Relaxed structures: InGa2AlO6

Biaxial strain was applied to InGa2AlO6 in the (0001) plane. Positive strain is tensile. The atoms and the rest of the lattice relaxed, so that the only stress is the imposed one.

InGa2AlO6 (R3), -0.5% biaxial strain in the (0001) plane, relaxed in PBE (VASP):
{"group": "R3", "cell": {"a": 5.107, "c": 13.869}, "sites": [["Al", "3a", 0, 0, 0.3484], ["Ga", "3a", 0, 0, 0.1393], ["Ga", "3a", 0, 0, 0.6485], ["In", "3a", 0, 0, 0.8613], ["O", "9b", 0.0175, 0.6751, 0.4131], ["O", "9b", 0.0267, 0.299, 0.2545]]}

InGa2AlO6 (R3), +0.5% biaxial strain in the (0001) plane, relaxed in PBE (VASP):
{"group": "R3", "cell": {"a": 5.158, "c": 13.771}, "sites": [["Al", "3a", 0, 0, 0.3488], ["Ga", "3a", 0, 0, 0.1387], ["Ga", "3a", 0, 0, 0.6475], ["In", "3a", 0, 0, 0.8618], ["O", "9b", 0.0174, 0.6747, 0.4132], ["O", "9b", 0.026, 0.2984, 0.2545]]}

InGa2AlO6 (R3), +1% biaxial strain in the (0001) plane, relaxed in PBE (VASP):
{"group": "R3", "cell": {"a": 5.184, "c": 13.725}, "sites": [["Al", "3a", 0, 0, 0.651], ["Ga", "3a", 0, 0, 0.353], ["Ga", "3a", 0, 0, 0.8615], ["In", "3a", 0, 0, 0.1379], ["O", "9b", 0.0078, 0.6841, 0.2534], ["O", "9b", 0.0609, 0.3685, 0.4121]]}

InGa2AlO6 (R3), +1% biaxial strain in the (0001) plane, other dimensions held, relaxed in PBE (VASP):
{"group": "R3", "cell": {"a": 5.184, "c": 13.82}, "sites": [["Al", "3a", 0, 0, 0.6513], ["Ga", "3a", 0, 0, 0.3528], ["Ga", "3a", 0, 0, 0.8615], ["In", "3a", 0, 0, 0.1383], ["O", "9b", 0.0079, 0.6841, 0.2534], ["O", "9b", 0.0606, 0.3684, 0.4119]]}
